Computed properties of Sr4In2P (I41/amd)

Sr4In2P was derived from Sr4In2N (I41/amd) by replacing N by P.

Method
VASP relaxed the cell in r2SCAN, with PBE PAW potentials (P, Sr_sv, In_d), a 520 eV cutoff, Gaussian smearing of 0.1 eV. That geometry also served for SOGGA (VASP). A copy was also relaxed with PBEsol (VASP) and the machine-learned potential MACE-MPA-0.

Computing times, on virtual CPUs of a shared Intel Xeon server
Method | k-points | One run
r2SCAN (VASP) | 6×6×6 | 4.4 min on 16 CPUs
PBEsol (VASP) | 6×6×6 | 2.9 min on 8 CPUs
SOGGA (VASP) | 6×6×6 | 6.9 min on 4 CPUs
MACE-MPA-0 | n/a | under 1 s on 1 CPU
One run is the wall time to compute the 14-atom cell from scratch, at fixed geometry with those k-points, plus any analysis of its bands, orbitals and charges, which differs between methods.

A machine-learned potential finds that this structure, once disturbed, distorts and gains at least 38 meV per atom. The formation energy's elemental references include orthorhombic P. SOGGA is a GGA for solids, which keeps the gradient expansion to second order. The density of states is a broadened average over interpolated bands, and can be 20% or more from the value at the Fermi level itself.

Structure
The crystal is tetragonal (I41/amd). Its primitive cell in extended XYZ format, in Å:
14
Lattice="0 -5.7038 0 -5.7038 0 0 2.8519 -2.8519 -16.154" pbc="T T T"
P 0 -2.852 -8.077
P -2.852 -2.852 0
Sr 0 -5.704 -8.265
Sr 0 -2.852 -15.966
Sr 0 -2.852 -0.188
Sr -2.852 -2.852 -7.889
Sr -2.852 -2.852 -2.902
Sr 0 -2.852 -5.175
Sr 0 -2.852 -10.979
Sr 0 -5.704 -13.252
In 0 -5.704 -2.974
In -2.852 -5.704 -5.103
In -2.852 -5.704 -11.051
In -2.852 -2.852 -13.18

Stability
At 0 K, MACE-MPA-0 finds a vibration that is very soft or unstable.

Properties
Method | Formation energy (eV/atom) | Volume per atom (Å³) | Density of states within 0.4 eV of E_F (states/eV per atom)
r2SCAN | −0.644 | 37.54 | 0.54
PBEsol | −0.508 | 36.16 | 0.61
MACE-MPA-0 | −0.503 | 37.82 | n/a
SOGGA | n/a | n/a | 0.60

It has no band gap in r2SCAN, and the states at the Fermi level are mainly In p and Sr d.